Relaxed structures: In2GaS4

One point defect at a time was put into In2GaS4: S vacancy (next to 3 In); In vacancy (4-fold site). The perfect cell has 28 atoms. Its lattice was held, and the atoms relaxed.

In2GaS4 (P3m1), relaxed in r2SCAN+D3(BJ) (VASP):
{"group": "P3m1", "cell": {"a": 3.904, "c": 12.631}, "sites": [["Ga", "1c", "2/3", "1/3", 0.6948], ["In", "1a", 0, 0, 0.3044], ["In", "1b", "1/3", "2/3", 0.9919], ["S", "1a", 0, 0, 0.11], ["S", "1a", 0, 0, 0.6329], ["S", "1c", "2/3", "1/3", 0.3902], ["S", "1c", "2/3", "1/3", 0.8758]]}

A neutral S vacancy (next to 3 In) in In2GaS4 (P3m1), 28-atom cell, relaxed in r2SCAN+D3(BJ) (VASP):
{"group": "P3m1", "cell": {"a": 7.808, "c": 12.631}, "sites": [["Ga", "1a", 0, 0, 0.3011], ["Ga", "3d", 0.0026, 0.5013, 0.3034], ["In", "1b", "1/3", "2/3", 0.6857], ["In", "1c", "2/3", "1/3", 0.0047], ["In", "3d", 0.1655, 0.331, 0.0027], ["In", "3d", 0.2621, 0.131, 0.6824], ["S", "1a", 0, 0, 0.1211], ["S", "1b", "1/3", "2/3", 0.3671], ["S", "1b", "1/3", "2/3", 0.8966], ["S", "3d", 0.0035, 0.5017, 0.1214], ["S", "3d", 0.3299, 0.1649, 0.364], ["S", "3d", 0.3332, 0.1666, 0.8994], ["S", "3d", 0.5059, 0.0118, 0.6326]]}

A neutral S vacancy (next to 3 In) in In2GaS4 (P3m1), 28-atom cell, relaxed in PBE+D3(BJ) (Quantum ESPRESSO):
{"group": "P3m1", "cell": {"a": 7.831, "c": 12.568}, "sites": [["Ga", "1a", 0, 0, 0.3032], ["Ga", "3d", 0.0025, 0.5013, 0.3061], ["In", "1b", "1/3", "2/3", 0.6842], ["In", "1c", "2/3", "1/3", 0.0054], ["In", "3d", 0.1654, 0.3308, 0.0024], ["In", "3d", 0.2637, 0.1319, 0.6804], ["S", "1a", 0, 0, 0.1211], ["S", "1b", "1/3", "2/3", 0.3714], ["S", "1b", "1/3", "2/3", 0.8951], ["S", "3d", 0.0037, 0.5019, 0.1217], ["S", "3d", 0.3291, 0.1645, 0.3686], ["S", "3d", 0.3336, 0.1668, 0.8977], ["S", "3d", 0.5055, 0.0111, 0.6276]]}

A neutral In vacancy (4-fold site) in In2GaS4 (P3m1), 28-atom cell, relaxed in r2SCAN+D3(BJ) (VASP):
{"group": "P3m1", "cell": {"a": 7.808, "c": 12.631}, "sites": [["Ga", "1c", "2/3", "1/3", 0.2957], ["Ga", "3d", 0.167, 0.334, 0.3011], ["In", "1b", "1/3", "2/3", 0.0028], ["In", "3d", 0.0193, 0.5096, 0.685], ["In", "3d", 0.3245, 0.1623, 0.9989], ["S", "1a", 0, 0, 0.3613], ["S", "1a", 0, 0, 0.8967], ["S", "1c", "2/3", "1/3", 0.1142], ["S", "1c", "2/3", "1/3", 0.6263], ["S", "3d", 0.1494, 0.2987, 0.6405], ["S", "3d", 0.1681, 0.3363, 0.1198], ["S", "3d", 0.5001, 0.0003, 0.8969], ["S", "3d", 0.5006, 0.0012, 0.3613]]}

A neutral In vacancy (4-fold site) in In2GaS4 (P3m1), 28-atom cell, relaxed in PBE+D3(BJ) (Quantum ESPRESSO):
{"group": "P3m1", "cell": {"a": 7.831, "c": 12.568}, "sites": [["Ga", "1a", 0, 0, 0.2972], ["Ga", "3d", 0.5001, 0.0001, 0.3033], ["In", "1c", "2/3", "1/3", 0.0026], ["In", "3d", 0.1713, 0.3427, 0.9982], ["In", "3d", 0.3526, 0.1763, 0.6827], ["S", "1a", 0, 0, 0.1138], ["S", "1a", 0, 0, 0.6213], ["S", "1b", "1/3", "2/3", 0.3665], ["S", "1b", "1/3", "2/3", 0.8937], ["S", "3d", 0.0378, 0.5189, 0.6392], ["S", "3d", 0.3317, 0.1659, 0.3653], ["S", "3d", 0.333, 0.1665, 0.8956], ["S", "3d", 0.5012, 0.0024, 0.1198]]}
